Relaxed structures from a DFT study of Zn on As's site in As2Se3 (P21/c)

They can include metastable forms and reference structures, such as a clean host or a free molecule. Learned potentials proposed many of the starting structures, and made any amorphous part.

A periodic cell (As23Se36Zn, charge -1), relaxed in r2SCAN+rVV10:
60
Lattice="0 9.9959 0 0.1042 0 12.0943 12.9675 0 0.0064" pbc="T T T"
As 3.779 6.734 0.146
As 12.405 6.739 0.14
As 8.125 6.712 0.157
Se 0.103 8.804 1.156
Se 4.447 8.797 1.161
Se 8.769 8.793 1.153
Se 2.014 1.965 1.433
Se 6.207 1.968 1.479
Se 10.554 1.969 1.51
Se 2.26 5.924 1.868
Se 6.603 5.907 1.884
Se 10.924 5.923 1.887
As 6.018 8.045 2.847
As 1.652 8.054 2.851
As 10.324 8.064 2.861
As 0.497 2.857 3.12
As 4.815 3.003 3.196
As 9.078 2.98 3.192
Se 12.891 0.802 4.207
Se 4.201 0.894 4.201
Se 8.552 0.856 4.247
Se 0.265 7.02 4.574
Se 4.617 7.043 4.58
Se 8.869 7.134 4.582
Se 1.992 3.776 4.822
Se 6.38 3.77 4.873
Se 10.424 3.951 4.854
Zn 11.951 2.394 5.735
As 7.05 1.72 5.928
As 2.678 1.755 5.904
As 6.017 8.241 6.205
As 1.656 8.253 6.177
As 10.32 8.253 6.199
Se 2.34 6.189 7.2
Se 6.662 6.167 7.22
Se 11.01 6.16 7.189
Se 8.509 2.906 7.505
Se 4.11 2.989 7.491
Se 12.955 3.153 7.748
Se 0.157 9.085 7.904
Se 4.491 9.076 7.917
Se 8.823 9.047 7.951
As 3.899 6.947 8.887
As 8.234 6.905 8.905
As 12.549 6.944 8.885
As 2.706 2.009 9.226
As 7.06 1.968 9.236
As 11.448 2.043 9.222
Se 6.473 4.075 10.25
Se 2.249 4.116 10.311
Se 10.782 4.09 10.331
Se 2.493 7.949 10.617
Se 6.83 7.917 10.628
Se 11.132 7.961 10.605
Se 4.304 1.179 10.876
Se 8.61 1.176 10.917
Se 12.972 1.213 10.929
As 0.705 3.237 11.98
As 4.934 3.209 11.96
As 9.266 3.203 12.012

A periodic cell (As23Se36Zn, charge +1), relaxed in r2SCAN+rVV10 with forces of up to 0.16 eV/Å left:
60
Lattice="0 9.9959 0 0.1042 0 12.0943 12.9675 0 0.0064" pbc="T T T"
As 12.374 6.785 0.015
As 4.862 3.454 0.055
As 3.717 6.778 0.087
As 8.07 6.864 0.106
Se 2.173 1.934 1.026
Se 4.393 8.803 1.164
Se 12.976 8.779 1.17
Se 8.693 8.876 1.232
Se 10.54 1.96 1.445
Se 6.212 2.069 1.548
Se 10.768 5.92 1.627
Se 2.196 5.89 1.777
Se 6.565 5.921 1.803
As 1.64 8.004 2.79
As 5.94 8.005 2.841
As 10.282 7.956 2.818
As 0.557 2.591 3.31
As 9.633 3.155 3.31
As 4.892 3.022 3.363
Se 12.974 0.518 4.246
Se 4.336 0.881 4.311
Se 11.717 3.949 4.282
Se 8.891 6.87 4.511
Se 0.319 6.964 4.547
Se 4.564 6.96 4.56
Se 9.386 1.176 4.776
Se 2.017 3.662 4.934
Se 6.599 3.765 4.907
Zn 11.647 1.862 5.809
As 2.738 1.637 5.994
As 7.299 1.784 6.021
As 10.311 8.072 6.106
As 1.685 8.205 6.142
As 5.967 8.199 6.159
Se 10.948 6.029 7.16
Se 2.333 6.158 7.213
Se 6.591 6.167 7.248
Se 4.037 2.945 7.632
Se 12.639 2.916 7.686
Se 8.435 3.044 7.748
Se 0.083 9.018 7.797
Se 8.843 9.014 7.822
Se 4.462 9.096 7.879
As 12.519 6.899 8.817
As 3.864 6.993 8.894
As 8.166 6.964 8.898
As 2.379 2.142 9.229
As 11.204 1.907 9.304
As 6.956 2 9.375
Se 1.895 4.261 10.208
Se 10.671 4.05 10.336
Se 6.373 4.141 10.322
Se 11.109 7.997 10.493
Se 2.437 8.039 10.589
Se 6.766 8.053 10.575
Se 8.46 1.17 11.044
Se 12.831 1.163 10.95
Se 3.877 1.43 11.222
As 0.527 3.255 11.93
As 9.168 3.239 12.051

A periodic cell (As23Se36Zn, net moment 1 μB), relaxed in r2SCAN+rVV10 with forces of up to 0.12 eV/Å left:
60
Lattice="0 9.9959 0 0.1042 0 12.0943 12.9675 0 0.0064" pbc="T T T"
As 12.381 6.783 0.035
As 3.732 6.779 0.104
As 8.074 6.83 0.119
Se 4.384 8.823 1.167
Se 12.975 8.801 1.174
Se 8.717 8.858 1.216
Se 1.994 2.001 1.403
Se 6.199 2.03 1.547
Se 10.577 1.981 1.459
Se 10.817 5.911 1.67
Se 2.204 5.918 1.797
Se 6.556 5.93 1.82
As 1.628 8.035 2.8
As 5.941 8.025 2.837
As 10.29 7.968 2.829
As 0.496 2.758 3.255
As 4.866 3.014 3.321
As 9.434 3.087 3.284
Se 12.937 0.671 4.203
Se 4.268 0.888 4.277
Se 11.275 4.088 4.434
Se 8.856 6.925 4.519
Se 0.288 6.98 4.537
Se 4.566 6.974 4.556
Se 9.296 1.096 4.735
Se 1.989 3.73 4.899
Se 6.557 3.743 4.895
Zn 11.565 1.99 5.76
As 2.703 1.708 5.96
As 7.259 1.762 6.024
As 10.304 8.076 6.126
As 1.657 8.215 6.143
As 5.968 8.213 6.151
Se 10.936 6.025 7.194
Se 2.319 6.168 7.21
Se 6.59 6.17 7.228
Se 4.114 2.962 7.533
Se 12.664 2.898 7.677
Se 8.47 3.031 7.693
Se 0.074 9.017 7.813
Se 8.829 9.004 7.841
Se 4.46 9.087 7.867
As 12.511 6.894 8.838
As 8.164 6.936 8.894
As 3.863 6.983 8.89
As 11.294 1.899 9.322
As 2.681 2.012 9.267
As 6.955 2.039 9.349
Se 10.684 4.034 10.319
Se 2.143 4.124 10.279
Se 6.401 4.157 10.344
Se 11.106 7.99 10.515
Se 2.444 8.017 10.591
Se 6.782 8.026 10.582
Se 4.27 1.222 10.949
Se 8.463 1.175 11.015
Se 12.934 1.17 10.969
As 0.625 3.237 11.974
As 9.195 3.224 12.04
As 4.884 3.268 12.055

A periodic cell (As23Se36Zn, charge -1), relaxed in r2SCAN+rVV10:
60
Lattice="0 9.9959 0 0.1042 0 12.0943 12.9675 0 0.0064" pbc="T T T"
As 8.118 6.801 0.14
As 12.353 6.763 0.125
As 3.765 6.705 0.164
Se 8.734 8.891 1.139
Se 0.107 8.807 1.209
Se 4.396 8.771 1.192
Se 2.015 1.963 1.527
Se 6.231 1.96 1.451
Se 10.619 2.004 1.508
Se 2.22 5.881 1.859
Se 6.622 5.934 1.864
Se 10.833 5.993 1.871
As 10.294 8.129 2.845
As 1.621 7.994 2.884
As 5.983 8.035 2.861
As 9.131 3.007 3.146
As 0.599 2.998 3.198
As 4.753 2.98 3.157
Se 8.464 0.896 4.126
Se 4.233 0.869 4.214
Se 12.927 0.905 4.219
Se 0.209 6.978 4.598
Se 4.601 6.997 4.586
Se 8.901 7.066 4.565
Se 2.202 3.803 4.838
Se 6.316 3.812 4.823
Se 10.656 3.764 4.846
As 6.971 1.754 5.84
As 11.339 1.718 5.916
As 2.724 1.76 5.95
As 1.625 8.189 6.199
As 5.989 8.202 6.207
As 10.316 8.239 6.182
Se 6.696 6.159 7.241
Se 10.922 6.18 7.247
Se 2.267 6.136 7.264
Se 12.714 2.915 7.432
Se 8.446 2.963 7.388
Se 4.151 2.926 7.562
Se 4.46 9.02 7.916
Se 0.139 9.085 7.903
Se 8.768 9.111 7.869
As 3.86 6.897 8.912
As 8.231 6.999 8.923
As 12.475 6.984 8.926
As 7.28 1.899 9.207
As 2.675 1.937 9.263
Zn 11.579 2.399 9.48
Se 6.602 3.969 10.245
Se 2.154 4.053 10.273
Se 9.312 1.32 10.474
Se 10.899 4.476 10.565
Se 2.479 7.925 10.64
Se 6.791 7.992 10.627
Se 11.131 8.09 10.635
Se 4.279 1.131 10.896
Se 12.986 1.127 10.961
As 4.992 3.17 11.907
As 0.648 3.128 12.011
As 9.398 3.26 11.951

A periodic cell (As23Se36Zn, charge +1), relaxed in r2SCAN+rVV10:
60
Lattice="0 9.9959 0 0.1042 0 12.0943 12.9675 0 0.0064" pbc="T T T"
As 0.877 3.653 0.091
As 3.854 6.84 0.144
As 8.166 6.704 0.163
As 12.488 6.766 0.163
Se 0.099 8.882 1.109
Se 8.828 8.774 1.153
Se 4.557 8.871 1.184
Se 2.04 2.04 1.477
Se 6.261 2.017 1.489
Se 10.459 1.964 1.561
Se 6.615 5.895 1.873
Se 11.001 5.897 1.897
Se 2.366 6.033 1.896
As 1.677 8.161 2.818
As 6.078 8.027 2.865
As 10.372 8.007 2.869
As 0.586 3.011 3.217
As 8.996 3.025 3.216
As 4.798 3.061 3.187
Se 0.081 0.842 4.092
Se 8.319 0.861 4.098
Se 4.275 0.937 4.25
Se 8.979 6.92 4.565
Se 0.353 7.057 4.552
Se 4.618 7.074 4.575
Se 10.645 3.624 4.861
Se 6.333 3.832 4.886
Se 2.115 3.851 4.895
As 11.247 1.442 5.647
As 6.869 1.679 5.811
As 2.73 1.798 5.957
As 10.439 8.035 6.189
As 1.692 8.263 6.23
As 6.049 8.254 6.184
Se 2.435 6.214 7.225
Se 6.664 6.198 7.227
Se 11.056 5.978 7.263
Se 8.314 3.041 7.471
Se 12.39 2.278 7.556
Se 4.162 3.007 7.565
Se 8.908 8.979 7.859
Se 4.558 9.136 7.905
Se 0.126 8.937 7.973
Zn 10.31 2.224 8.712
As 12.613 6.782 8.94
As 8.256 6.908 8.908
As 3.959 7.029 8.916
As 6.944 1.976 9.219
As 2.758 2.08 9.333
Se 6.55 4.079 10.273
Se 2.404 4.259 10.315
Se 11.103 3.882 10.548
Se 8.908 1.141 10.578
Se 6.886 7.926 10.639
Se 11.174 7.862 10.612
Se 2.539 8.04 10.63
Se 4.354 1.212 10.937
Se 12.582 2.092 10.988
As 9.227 3.081 12.029
As 4.985 3.272 11.991

A periodic cell (As23Se36Zn, charge +3), relaxed in r2SCAN+rVV10:
60
Lattice="0 9.9959 0 0.1042 0 12.0943 12.9675 0 0.0064" pbc="T T T"
As 3.809 6.859 0.102
As 8.157 6.768 0.165
As 12.679 6.83 0.25
Se 8.84 8.811 1.202
Se 4.468 8.89 1.168
Se 0.14 8.956 1.195
Se 10.628 2.134 1.405
Se 6.26 2.096 1.48
Se 1.919 2.176 1.467
Se 6.598 5.944 1.841
Se 2.177 6.051 1.774
Se 11.08 5.949 1.852
As 6.017 8.066 2.833
As 10.454 8.06 2.836
As 1.741 8.175 2.857
As 9.2 3.226 3.061
As 0.463 3.148 3.192
As 4.84 3.122 3.179
Se 4.24 0.993 4.145
Se 12.782 0.962 4.07
Se 8.857 1.027 4.207
Se 4.598 7.036 4.534
Se 9.067 7.015 4.566
Se 0.36 7.093 4.56
Se 6.501 3.861 4.809
Se 2.002 3.844 4.92
Se 10.685 3.883 4.875
As 10.971 1.574 5.522
As 2.768 1.804 5.903
As 7.053 1.825 5.876
As 10.583 8.094 6.133
As 5.999 8.266 6.125
As 1.773 8.308 6.156
Se 6.695 6.227 7.189
Se 2.353 6.257 7.233
Se 11.186 6.111 7.287
Se 8.45 2.934 7.526
Se 4.233 3.04 7.455
Se 8.892 9.049 7.779
Se 4.533 9.14 7.858
Se 0.23 9.162 7.875
As 8.248 6.941 8.876
As 3.945 7.041 8.891
As 12.743 7.035 8.915
Se 11.774 1.971 9.144
As 6.933 1.965 9.18
As 2.818 2.079 9.205
Zn 10.244 0.028 9.65
Se 10.778 3.935 10.03
Se 6.528 4.102 10.194
Se 2.251 4.218 10.172
Se 11.158 7.914 10.591
Se 6.89 7.977 10.607
Se 2.551 8.106 10.593
Se 4.324 1.254 10.909
Se 8.478 1.119 10.973
Se 0.19 1.268 11.007
As 9.314 3.22 11.837
As 4.996 3.325 11.931
As 0.723 3.429 11.888

A periodic cell (As23Se36Zn, atomic moments summing to 0.7 μB), relaxed in r2SCAN+rVV10:
60
Lattice="0 9.9959 0 0.1042 0 12.0943 12.9675 0 0.0064" pbc="T T T"
As 8.082 6.789 0.14
As 12.318 6.809 0.112
As 3.731 6.726 0.159
Se 4.384 8.782 1.193
Se 8.675 8.87 1.168
Se 12.928 8.867 1.243
Se 2.023 1.963 1.521
Se 6.274 1.979 1.451
Se 10.668 1.991 1.511
Se 2.144 5.934 1.835
Se 6.573 5.913 1.854
Se 10.812 5.985 1.851
As 5.955 8.014 2.864
As 1.586 8.054 2.852
As 10.245 8.1 2.859
As 0.594 2.991 3.199
As 4.809 2.99 3.157
As 9.191 2.98 3.178
Se 8.519 0.871 4.15
Se 4.268 0.88 4.205
Se 12.952 0.887 4.225
Se 0.199 7.013 4.575
Se 4.551 6.988 4.586
Se 8.867 7.017 4.583
Se 2.185 3.804 4.842
Se 6.392 3.797 4.809
Se 10.698 3.743 4.888
As 7.023 1.743 5.86
As 11.365 1.672 5.933
As 2.764 1.762 5.934
As 1.612 8.204 6.196
As 5.954 8.193 6.194
As 10.284 8.217 6.179
Se 2.215 6.144 7.267
Se 6.647 6.155 7.25
Se 10.916 6.171 7.254
Se 8.494 2.974 7.395
Se 12.734 2.849 7.484
Se 4.205 2.953 7.521
Se 4.425 9.023 7.901
Se 0.105 9.097 7.896
Se 8.745 9.1 7.867
As 3.824 6.909 8.905
As 8.199 6.99 8.917
As 12.452 7.002 8.93
As 2.784 1.942 9.245
As 7.301 1.936 9.214
Zn 11.496 2.365 9.5
Se 2.195 4.041 10.272
Se 6.66 4.009 10.263
Se 9.304 1.316 10.519
Se 10.933 4.457 10.577
Se 2.456 7.95 10.636
Se 6.766 7.985 10.627
Se 11.066 8.095 10.622
Se 0.132 1.101 10.843
Se 4.379 1.145 10.875
As 5.037 3.193 11.909
As 0.686 3.122 11.982
As 9.426 3.268 11.99

A periodic cell (As23Se36Zn, charge +2, atomic moments summing to 0.7 μB), relaxed in r2SCAN+rVV10:
60
Lattice="0 9.9959 0 0.1042 0 12.0943 12.9675 0 0.0064" pbc="T T T"
As 0.765 3.564 0.047
As 12.534 6.784 0.15
As 3.867 6.868 0.142
As 8.192 6.761 0.183
Se 0.125 8.9 1.102
Se 8.883 8.819 1.185
Se 4.55 8.904 1.195
Se 2.059 2.108 1.498
Se 10.469 2.053 1.548
Se 6.245 2.153 1.505
Se 11.047 5.92 1.885
Se 2.347 6.04 1.859
Se 6.646 5.952 1.884
As 10.461 8.044 2.848
As 1.718 8.171 2.793
As 6.083 8.08 2.869
As 0.577 3.039 3.231
As 9.027 3.077 3.247
As 4.806 3.162 3.232
Se 0.19 0.819 4.061
Se 8.25 0.926 4.051
Se 4.254 1.011 4.228
Se 0.38 7.073 4.549
Se 9.07 6.97 4.572
Se 4.635 7.089 4.573
Se 6.355 3.91 4.939
Se 10.706 3.499 4.968
Se 2.032 3.897 4.959
As 11.185 1.195 5.423
As 6.857 1.745 5.839
As 2.748 1.851 5.968
As 10.532 8.028 6.186
As 1.782 8.259 6.164
As 6.055 8.292 6.165
Se 2.472 6.24 7.24
Se 11.064 5.988 7.315
Se 6.742 6.268 7.251
Se 8.375 2.934 7.529
Se 12.162 1.649 7.584
Se 4.166 3.083 7.574
Se 8.91 9.07 7.766
Se 4.579 9.179 7.897
Se 0.29 8.939 8.016
Zn 9.988 1.377 8.667
As 8.292 7.014 8.95
As 4.008 7.077 8.927
As 12.596 6.794 8.986
As 6.813 2.04 9.255
As 2.759 2.119 9.323
Se 11.13 3.634 10.32
Se 6.502 4.178 10.263
Se 2.279 4.27 10.296
Se 11.189 7.912 10.621
Se 2.573 8.081 10.626
Se 6.897 7.998 10.66
Se 8.626 1.143 10.781
Se 4.342 1.299 10.967
Se 12.581 1.895 10.96
As 9.306 3.183 11.952
As 4.952 3.388 12.003

A periodic cell (As23Se36Zn, charge +1), relaxed in r2SCAN+rVV10:
60
Lattice="0 9.9959 0 0.1042 0 12.0943 12.9675 0 0.0064" pbc="T T T"
As 3.764 6.808 0.121
As 8.105 6.816 0.125
As 12.368 6.816 0.155
Se 4.408 8.846 1.184
Se 8.759 8.854 1.177
Se 0.035 8.794 1.286
Se 6.328 2.065 1.411
Se 1.992 1.792 1.523
Se 10.585 1.993 1.586
Se 2.279 5.917 1.839
Se 6.568 5.937 1.817
Se 10.854 5.906 1.856
As 5.982 8.04 2.837
As 1.665 7.995 2.888
As 10.287 8.016 2.877
As 0.459 2.867 3.158
As 4.926 3.053 3.176
As 9.101 3.051 3.228
Se 8.448 0.888 4.122
Se 12.875 0.761 4.18
Se 4.431 0.924 4.235
Se 0.27 6.95 4.586
Se 4.59 7.015 4.563
Se 8.89 6.953 4.578
Se 2.096 3.723 4.741
Se 10.702 3.687 4.915
Se 6.443 3.862 4.874
As 11.277 1.535 5.845
As 7.01 1.732 5.85
As 2.779 1.726 5.875
As 10.346 8.132 6.163
As 1.639 8.229 6.173
As 5.982 8.24 6.168
Se 2.317 6.188 7.206
Se 10.972 6.116 7.288
Se 6.645 6.221 7.258
Se 12.623 2.56 7.532
Se 4.128 2.96 7.506
Se 8.499 3.064 7.492
Se 8.83 9.093 7.84
Se 0.118 9.051 7.9
Se 4.46 9.097 7.873
Zn 10.691 2.471 8.878
As 3.864 6.992 8.891
As 8.208 7.031 8.924
As 12.537 6.958 8.94
As 2.71 2.018 9.276
As 7.194 1.998 9.253
Se 2.127 4.252 10.043
Se 6.663 4.095 10.27
Se 9.225 1.29 10.56
Se 11.241 4.238 10.578
Se 2.463 8.031 10.611
Se 6.815 8.063 10.632
Se 11.164 8.085 10.634
Se 4.359 1.279 10.89
As 0.477 3.806 11.74
Se 0.629 1.423 11.805
As 5.036 3.319 11.932
As 9.496 3.24 12.026

A periodic cell (As47Se72Zn, atomic moments summing to 0.7 μB), relaxed in r2SCAN+rVV10:
120
Lattice="0.1042 9.9959 12.0943 -0.1042 9.9959 -12.0943 -12.9675 9.9959 -0.0064" pbc="T T T"
Se -2.443 12.058 -10.656
Se -6.464 15.926 -10.254
As -11.404 18.028 -9.249
As -3.859 13.05 -8.931
Se -4.504 10.927 -7.981
Se -0.096 10.904 -7.941
Se -12.798 17.019 -7.507
Se -8.459 17.016 -7.514
Se -6.622 13.834 -7.27
Se -2.291 13.781 -7.238
As -1.668 11.693 -6.214
As -5.991 11.769 -6.242
As -10.262 21.786 -6.194
As -2.727 8.251 -5.925
As -7.056 18.24 -5.919
As -11.402 18.259 -5.919
Se -2.116 6.202 -4.852
Se -10.757 16.21 -4.855
Se -6.411 16.201 -4.845
Se -2.12 16.208 -4.832
Se -4.51 12.979 -4.699
Se -0.311 12.828 -4.625
Se -8.817 12.98 -4.579
Se -4.274 9.114 -4.231
Se -12.917 19.101 -4.196
Se -8.571 19.099 -4.201
Se -4.263 19.121 -4.22
As -4.863 7.013 -3.201
As -0.523 6.983 -3.201
As -9.176 16.991 -3.196
As -4.829 17.011 -3.189
As -0.561 17.049 -3.174
As -10.243 11.991 -2.86
As -5.74 11.959 -2.887
As -10.271 21.973 -2.877
As -5.96 22.001 -2.864
Zn -1.607 12.455 -2.606
Se -2.229 4.131 -1.865
Se -10.822 14.116 -1.871
Se -6.369 14.039 -1.835
Se -10.909 24.056 -1.846
Se -3.75 11.316 -1.581
Se -6.271 8.024 -1.476
Se -1.931 8.001 -1.473
Se -2.233 14.517 -1.542
Se -10.576 17.998 -1.461
Se -6.247 18.001 -1.457
Se -1.917 18.142 -1.46
Se -0.032 11.145 -1.277
Se -0.039 1.242 -1.183
Se -8.66 11.194 -1.218
Se -8.688 21.203 -1.213
Se -4.382 21.222 -1.201
As -7.975 13.227 -0.172
As -12.352 13.294 -0.151
As -8.085 23.259 -0.152
As -3.748 3.287 -0.149
As -3.642 13.258 -0.097
As -12.4 23.124 -0.117
As -4.866 6.794 0.109
As -0.528 6.794 0.126
As -9.179 16.76 0.127
As -4.827 16.785 0.133
As -0.569 16.799 0.103
As -9.193 26.75 0.125
Se -4.226 8.855 1.144
Se -8.556 8.81 1.188
Se -8.543 18.809 1.194
Se -4.234 18.84 1.209
Se -12.876 18.851 1.183
Se -12.869 28.835 1.197
Se -6.638 11.963 1.437
Se -10.95 12.063 1.434
Se -6.679 22.039 1.443
Se -2.245 11.988 1.486
Se -10.927 21.978 1.498
Se -2.047 5.959 1.85
Se -10.708 15.931 1.845
Se -6.354 15.914 1.836
Se -10.721 25.908 1.833
Se -2.062 15.962 1.85
As -6.965 8.038 2.843
As -2.659 8.08 2.827
As -11.293 18.05 2.843
As -6.968 18.013 2.85
As -2.628 18.072 2.858
As -12.372 13.032 3.18
As -8.021 13.014 3.159
As -3.695 12.988 3.184
As -12.339 23.008 3.194
As -8.105 23.035 3.167
Se -8.651 10.919 4.18
Se -4.308 10.89 4.214
Se 0.015 10.915 4.231
Se -8.645 20.912 4.187
Se -4.041 7.033 4.561
Se -12.705 17.027 4.563
Se -8.372 16.998 4.578
Se -4.027 17.03 4.581
Se -10.778 13.833 4.819
Se -6.445 13.806 4.82
Se -2.155 13.816 4.855
Se -10.775 23.806 4.868
As -5.834 11.766 5.914
As -1.51 11.775 5.933
As -10.138 21.759 5.929
As -2.643 8.252 6.164
As -11.299 18.237 6.165
As -6.981 18.242 6.165
Se -6.322 16.201 7.229
Se -10.704 16.185 7.25
Se -8.763 13.016 7.492
Se -4.444 13.011 7.503
Se -0.111 13.018 7.517
Se -12.801 19.132 7.873
Se -8.496 19.08 7.886
As -9.101 16.97 8.891
As -1.515 12.01 9.248
Se -6.463 14.118 10.223
Se -10.477 18.001 10.627

A periodic cell (As47Se72Zn, charge -1), relaxed in r2SCAN+rVV10:
120
Lattice="0.1042 9.9959 12.0943 -0.1042 9.9959 -12.0943 -12.9675 9.9959 -0.0064" pbc="T T T"
Se -2.477 12.061 -10.663
Se -6.44 15.944 -10.264
As -11.39 18.042 -9.26
As -3.912 13.052 -8.952
Se -4.539 10.924 -7.995
Se -0.122 10.929 -7.943
Se -12.783 17.023 -7.524
Se -8.43 17.031 -7.531
Se -6.664 13.836 -7.277
Se -2.349 13.783 -7.272
As -6.013 11.775 -6.257
As -1.679 11.737 -6.197
As -10.31 21.786 -6.202
As -2.709 8.256 -5.931
As -11.388 18.267 -5.93
As -7.03 18.251 -5.927
Se -2.082 6.21 -4.863
Se -10.713 16.217 -4.883
Se -6.367 16.207 -4.87
Se -2.103 16.219 -4.874
Se -0.323 12.948 -4.68
Se -4.541 12.989 -4.715
Se -8.837 12.979 -4.581
Se -8.935 22.994 -4.583
Se -4.257 9.109 -4.236
Se -12.895 19.109 -4.207
Se -8.546 19.101 -4.209
Se -4.252 19.138 -4.226
As -4.838 7.005 -3.204
As -0.489 6.988 -3.207
As -9.142 16.987 -3.212
As -4.798 17.02 -3.203
As -0.554 17.026 -3.191
As -5.731 11.939 -2.897
As -10.256 11.986 -2.864
As -10.394 21.985 -2.864
As -6.014 21.998 -2.87
Zn -1.485 12.441 -2.633
Se -2.252 4.122 -1.869
Se -6.385 14.013 -1.851
Se -10.835 14.109 -1.877
Se -10.923 24.091 -1.833
Se -3.737 11.313 -1.596
Se -2.216 14.496 -1.556
Se -6.246 8.029 -1.49
Se -1.893 7.984 -1.478
Se -10.542 17.991 -1.48
Se -6.223 18.008 -1.477
Se -1.904 18.139 -1.481
Se -0.073 1.236 -1.184
Se -8.686 11.184 -1.215
Se -0.059 11.151 -1.178
Se -8.783 21.195 -1.214
Se -4.436 21.221 -1.204
As -3.778 3.28 -0.16
As -7.975 13.212 -0.174
As -12.364 13.284 -0.16
As -8.148 23.245 -0.166
As -3.635 13.251 -0.122
As -12.421 23.138 -0.098
As -4.84 6.807 0.102
As -0.506 6.776 0.135
As -9.143 16.76 0.118
As -4.803 16.797 0.124
As -0.564 16.793 0.089
As -9.179 26.75 0.123
Se -4.181 8.875 1.116
Se -8.533 8.813 1.167
Se -12.789 18.819 1.168
Se -8.506 18.813 1.172
Se -4.201 18.854 1.19
Se -12.851 28.834 1.177
Se -10.98 12.045 1.427
Se -6.641 11.96 1.446
Se -6.734 22.03 1.431
Se -2.268 11.993 1.507
Se -10.943 21.989 1.527
Se -2.047 5.963 1.844
Se -10.653 15.9 1.834
Se -6.322 15.924 1.831
Se -2.06 15.969 1.836
Se -10.707 25.917 1.831
As -6.943 8.059 2.83
As -2.631 8.095 2.814
As -6.939 18.026 2.841
As -2.608 18.082 2.849
As -11.26 18.011 2.85
As -12.379 13.04 3.17
As -8.064 12.996 3.158
As -3.722 13.009 3.176
As -12.361 23.02 3.199
As -8.141 23.036 3.156
Se -8.657 10.9 4.192
Se -4.337 10.913 4.208
Se -0.001 10.922 4.232
Se -8.677 20.915 4.183
Se -4.026 7.067 4.544
Se -12.684 17.006 4.562
Se -8.34 17 4.562
Se -4.005 17.035 4.567
Se -10.75 13.829 4.781
Se -6.504 13.814 4.822
Se -2.19 13.821 4.866
Se -10.812 23.815 4.888
As -5.873 11.776 5.902
As -1.532 11.779 5.925
As -10.162 21.763 5.926
As -2.63 8.277 6.158
As -11.277 18.223 6.16
As -6.957 18.238 6.162
Se -10.662 16.174 7.232
Se -6.289 16.196 7.216
Se -4.491 13.012 7.507
Se -0.137 13.012 7.522
Se -12.78 19.113 7.867
Se -8.477 19.071 7.879
As -9.075 16.955 8.886
As -1.543 12 9.241
Se -6.508 14.111 10.226
Se -10.458 17.991 10.612

A periodic cell (As47Se72Zn, charge +1), relaxed in r2SCAN+rVV10:
120
Lattice="0.1042 9.9959 12.0943 -0.1042 9.9959 -12.0943 -12.9675 9.9959 -0.0064" pbc="T T T"
Se -2.568 11.983 -10.647
Se -6.462 15.887 -10.247
As -11.371 18.023 -9.233
As -4.026 13.005 -8.978
Se -4.719 10.85 -8.075
Se -0.151 10.823 -8.01
Se -12.758 16.961 -7.525
Se -8.449 17.001 -7.521
Se -6.743 13.783 -7.257
Se -2.471 13.635 -7.247
As -1.88 11.465 -6.415
As -6.173 11.645 -6.342
As -10.429 21.721 -6.167
As -2.696 8.12 -5.945
As -11.397 18.191 -5.89
As -7.065 18.227 -5.908
Se -2.114 6.075 -4.86
Se -10.699 16.137 -4.875
Se -2.01 16.052 -4.873
Se -6.438 16.161 -4.881
Se -8.93 12.943 -4.564
Se -4.818 13.031 -4.634
Se -9.023 22.946 -4.558
Se -0.746 12.335 -4.517
Se -4.248 9.047 -4.277
Se -12.948 18.967 -4.181
Se -4.192 18.979 -4.181
Se -8.578 19.066 -4.186
Zn -2.823 12.211 -3.385
As -0.523 6.843 -3.198
As -4.832 6.955 -3.204
As -9.154 16.943 -3.198
As -4.846 16.88 -3.208
As -0.463 16.902 -3.205
As -6.185 11.95 -2.873
As -10.355 11.921 -2.847
As -6.065 21.921 -2.849
As -10.409 22.042 -2.78
Se -2.318 4.021 -1.882
Se -10.937 14.044 -1.872
Se -6.636 14.044 -1.821
Se -10.763 24.211 -1.772
Se -1.928 7.916 -1.501
Se -6.239 7.957 -1.479
Se -4.218 11.149 -1.509
Se -2.027 13.874 -1.517
Se -6.219 17.899 -1.474
Se -1.902 17.889 -1.488
Se -10.583 17.951 -1.49
Se -0.13 1.155 -1.171
Se -8.77 11.153 -1.171
Se -4.504 21.126 -1.183
Se -8.816 21.186 -1.175
Se -0.566 12.055 -1.128
As -3.845 3.199 -0.169
As -12.466 13.221 -0.15
As -8.186 13.211 -0.095
As -8.124 23.236 -0.14
As -3.884 13.076 -0.025
As -4.841 6.724 0.122
As -0.539 6.724 0.112
As -9.192 16.724 0.111
As -4.828 16.67 0.127
As -0.478 16.73 0.134
As -12.143 23.572 0.124
As -9.109 26.773 0.124
Se -12.881 18.811 1.093
Se -8.482 18.765 1.145
Se -8.478 8.825 1.192
Se -4.194 8.782 1.157
Se -4.157 18.72 1.157
Se -12.836 28.779 1.187
Se -11.052 12.032 1.457
Se -6.779 11.991 1.503
Se -10.989 21.927 1.481
Se -6.753 21.97 1.452
Se -2.527 11.921 1.56
Se -6.359 15.84 1.84
Se -1.988 15.841 1.842
Se -10.71 15.931 1.842
Se -2.033 5.889 1.853
Se -10.59 25.917 1.871
As -2.634 7.998 2.846
As -2.598 17.947 2.843
As -6.937 17.964 2.827
As -11.302 18.064 2.794
As -6.919 8.008 2.859
As -8.186 23.001 3.139
As -12.493 12.996 3.189
As -8.186 13.01 3.245
As -12.438 22.918 3.221
As -3.924 12.966 3.29
Se -4.491 10.834 4.247
Se -0.065 10.81 4.209
Se -8.788 10.885 4.224
Se -8.7 20.876 4.19
Se -4.011 16.913 4.549
Se -12.664 17.007 4.533
Se -8.364 16.978 4.55
Se -4.022 6.943 4.569
Se -2.253 13.715 4.871
Se -10.963 13.781 4.894
Se -6.615 13.761 4.916
Se -10.897 23.746 4.888
As -1.603 11.662 5.917
As -10.219 21.698 5.928
As -5.983 11.696 5.967
As -6.947 18.19 6.145
As -2.597 8.109 6.185
As -11.273 18.218 6.152
Se -10.602 16.172 7.205
Se -6.3 16.156 7.221
Se -4.536 12.909 7.525
Se -0.209 12.887 7.513
Se -12.797 19.029 7.883
Se -8.447 19.075 7.862
As -9.038 16.969 8.88
As -1.614 11.889 9.25
Se -6.514 14.059 10.223
Se -10.431 17.984 10.618
